Crystal record: Sc8As2Se5S (Immm)

Sc8As2Se5S was derived from Sc4AsSe3 (Cmmm) by replacing 16.7% of the Se by S in an ordered pattern.

Structure relaxed by r2SCAN in the program VASP. Relaxed separately: PBEsol (VASP) and the machine-learned potential PET-OMAD-S.

Computing times, on virtual CPUs of a shared Intel Xeon server
Method | k-points | One run
r2SCAN (VASP) | 6×6×6 | 3.3 min on 12 CPUs
PBEsol (VASP) | 6×6×6 | 2.6 min on 8 CPUs
PET-OMAD-S | n/a | under 1 s on 1 CPU
One run is the wall time to compute the 16-atom cell from scratch, at fixed geometry with those k-points, plus any analysis of its bands, orbitals and charges, which differs between methods.

The formation energy's elemental references include the S8 molecule. The density of states is a broadened average over interpolated bands, and can be 20% or more from the value at the Fermi level itself.

{"space_group": "Immm (No. 71)", "abc_angstrom": [7.701, 7.707, 10.896], "angles": [90, 90, 90], "sites": [["Sc", "8n", 0.2438, 0.2568, 0], ["Sc", "4j", 0, 0.5, 0.2421], ["Sc", "4i", 0, 0, 0.2508], ["As", "2d", 0, 0.5, 0], ["As", "2c", 0, 0, 0.5], ["S", "2a", 0, 0, 0], ["Se", "2b", 0.5, 0, 0], ["Se", "8k", 0.25, 0.25, 0.25]]}

At 0 K, PET-OMAD-S finds no imaginary vibration at the zone centre. Its r2SCAN energy of mixing from Sc4AsSe3 and Sc4AsS3 in the Cmmm structure is +12 meV/atom.

Property | Method and value
Formation energy (eV/atom) | r2SCAN gives −1.821, PBEsol gives −1.665, PET-OMAD-S gives −1.700
Volume per atom (Å³) | r2SCAN gives 20.21, PBEsol gives 19.44, PET-OMAD-S gives 19.37
Bulk modulus (GPa) | PET-OMAD-S gives 93
Density of states within 0.4 eV of E_F (states/eV per atom) | r2SCAN gives 0.52, PBEsol gives 0.50

It has no band gap in r2SCAN, and the states at the Fermi level are mainly Sc d. r2SCAN in the program GPAW has no result, as it didn't converge within the allowed steps. PBEsol in the program GPAW has no result, as it didn't converge within the allowed steps.